SnGeSi4P8 (Pm)

SnGeSi4P8 was built from SnGeSi4N8 (Pm; itself made from Si3N4 by substitution) by replacing N by P.

Method
GPAW relaxed the cell in PBE, with GPAW's PBE PAW data sets, plane waves to 850 eV, Gaussian smearing of 0.1 eV. A copy was also relaxed with the machine-learned potential PET-OMAD-S.

Computing times, on virtual CPUs of a shared server
Method | k-points | One run
PBE (GPAW) | 4×8×4 | 5.4 min on 8 CPUs
PET-OMAD-S | n/a | under 1 s on 1 CPU
One run is the wall time to compute the 14-atom cell from scratch, at fixed geometry with those k-points, plus any analysis of its bands, orbitals and charges, which differs between methods.

An atom moved by 0.9 Å as the cell relaxed, so its bonds may not be those that it was built with. A machine-learned potential finds that this structure, once disturbed, distorts and gains at least 25 meV per atom. The density of states is a broadened average over interpolated bands, and can be 20% or more from the value at the Fermi level itself. The formation energy's elemental references include orthorhombic P.

Properties
Property | Method and value
Formation energy (eV/atom) | PBE gives 0.081, PET-OMAD-S gives 0.078
Volume per atom (Å³) | PBE gives 21.93, PET-OMAD-S gives 20.93
Density of states within 0.4 eV of E_F (states/eV per atom) | PBE gives 0.17

It has no band gap in PBE.

Stability
At 0 K, PET-OMAD-S finds it unstable, with imaginary vibration at the zone centre (down to 146i cm⁻¹). In PBE it is unstable against its elements.

Structure
The crystal is monoclinic (Pm). Its primitive cell in POSCAR format:
SnGeSi4P8
1.0
9.8268 0 -0.1346
0 3.659 0
-5.0238 0 8.6071
P Si Ge Sn
8 4 1 1
Direct
0.3508 0 0.6837
0.6584 0.5 0.3393
0.2387 0 0.1907
0.9931 0.5 0.4039
0.3779 0.5 0.9848
0.7879 0 0.0311
0.6202 0.5 0.6347
0.9787 0 0.7479
0.393 0.5 0.2233
0.6098 0 0.7696
0.2455 0 0.8353
0.8386 0.5 0.6014
0.7468 0.5 0.1579
0.1606 0 0.3962